Relaxed structures: TaNb2N3

Films of TaNb2N3 with (010) faces were cut to different thicknesses. Each has the bulk's composition, and bare surfaces. Indices refer to the conventional cell of the ordered crystal (Cm). On the hexagonal axes of the simpler crystal in which Nb and Ta aren't told apart, (010) is of the type {11-20}. The in-plane lattice was held at the bulk's, and all atoms relaxed.

The (010) surface of TaNb2N3 (Cm), 4.4 Å film, relaxed in PBEsol (Quantum ESPRESSO):
18
Lattice="5.8263 0.0001 0 -1.6105 7.4771 0 0 0 15.9299" pbc="T T F"
N 5.176 0.373 6.63
Ta 1.311 0.903 6.599
N 0.752 2.869 6.634
Nb 2.765 3.369 6.578
N 2.165 5.333 6.644
Nb 4.158 5.864 6.575
N 2.87 1.648 7.965
Nb 5.05 2.08 7.965
N 4.315 4.155 7.965
Ta 0.656 4.562 7.965
N -0.12 6.638 7.965
Nb 2.063 7.052 7.965
N 5.176 0.373 9.3
Ta 1.311 0.903 9.331
N 0.752 2.869 9.296
N 2.165 5.333 9.286
Nb 2.765 3.369 9.352
Nb 4.158 5.864 9.355

The (010) surface of TaNb2N3 (Cm), 5.9 Å film, relaxed in PBEsol (Quantum ESPRESSO):
24
Lattice="5.8263 0.0001 0 -1.6105 7.4771 0 0 0 17.3949" pbc="T T F"
Ta 1.321 0.899 6.623
Nb 2.762 3.367 6.602
Nb 4.152 5.872 6.578
N 5.192 0.37 6.655
N 0.766 2.856 6.669
N 2.182 5.327 6.657
N 4.301 4.159 7.926
Ta 0.635 4.57 7.926
N -0.136 6.645 7.922
Nb 2.043 7.063 7.923
N 2.861 1.657 7.955
Nb 5.044 2.08 7.954
N 2.055 5.396 9.44
Nb 4.239 5.818 9.441
N 5.106 0.42 9.469
Ta 1.44 0.831 9.469
N 0.669 2.907 9.473
Nb 2.848 3.324 9.472
N 2.987 1.588 10.738
N 4.387 4.108 10.74
N -0.04 6.594 10.725
Nb 4.957 2.133 10.817
Ta 0.515 4.637 10.772
Nb 1.957 7.105 10.793

The (010) surface of TaNb2N3 (Cm), 7.3 Å film, relaxed in PBEsol (Quantum ESPRESSO):
30
Lattice="5.8263 0.0001 0 -1.6105 7.4771 0 0 0 18.8599" pbc="T T F"
Ta 1.331 0.893 6.607
Nb 2.763 3.369 6.584
Nb 4.161 5.864 6.576
N 5.203 0.359 6.654
N 0.774 2.853 6.668
N 2.184 5.325 6.668
Nb 5.043 2.079 7.943
N 4.305 4.153 7.942
Ta 0.633 4.571 7.943
N -0.13 6.644 7.946
Nb 2.044 7.062 7.935
N 2.869 1.655 7.954
N 5.068 0.433 9.43
Ta 1.424 0.838 9.43
N 0.641 2.931 9.43
Nb 2.844 3.329 9.43
N 2.031 5.413 9.43
Nb 4.236 5.82 9.43
N 2.869 1.655 10.906
Nb 5.043 2.079 10.917
N 4.305 4.153 10.918
Ta 0.633 4.571 10.917
N -0.13 6.644 10.914
Nb 2.044 7.062 10.925
N 5.203 0.359 12.206
N 0.774 2.853 12.192
N 2.184 5.325 12.192
Ta 1.331 0.893 12.252
Nb 2.763 3.369 12.275
Nb 4.161 5.864 12.284

The (010) surface of TaNb2N3 (Cm), 8.8 Å film, relaxed in PBEsol (Quantum ESPRESSO):
36
Lattice="5.8263 0.0001 0 -1.6105 7.4771 0 0 0 20.3249" pbc="T T F"
N 5.202 0.359 6.646
Ta 1.331 0.892 6.609
Nb 2.771 3.363 6.585
Nb 4.17 5.863 6.57
N 0.774 2.852 6.661
N 2.192 5.323 6.656
Nb 5.047 2.076 7.942
Ta 0.639 4.568 7.932
Nb 2.045 7.061 7.921
N 2.87 1.655 7.966
N 4.308 4.15 7.951
N -0.128 6.645 7.954
N 5.079 0.427 9.434
Ta 1.421 0.84 9.44
N 0.652 2.923 9.44
Nb 2.84 3.33 9.437
N 2.04 5.406 9.428
Nb 4.234 5.821 9.424
N 2.845 1.668 10.897
Nb 5.039 2.083 10.901
N 4.274 4.166 10.89
Ta 0.615 4.578 10.885
N -0.153 6.662 10.885
Nb 2.035 7.068 10.888
N 5.113 0.411 12.374
Ta 1.445 0.83 12.393
N 0.677 2.906 12.371
Nb 2.85 3.323 12.404
N 2.064 5.393 12.359
Nb 4.242 5.815 12.383
N 2.997 1.584 13.669
N 4.397 4.098 13.679
Ta 0.526 4.63 13.716
N -0.031 6.591 13.664
Nb 1.965 7.102 13.74
Nb 4.975 2.125 13.755
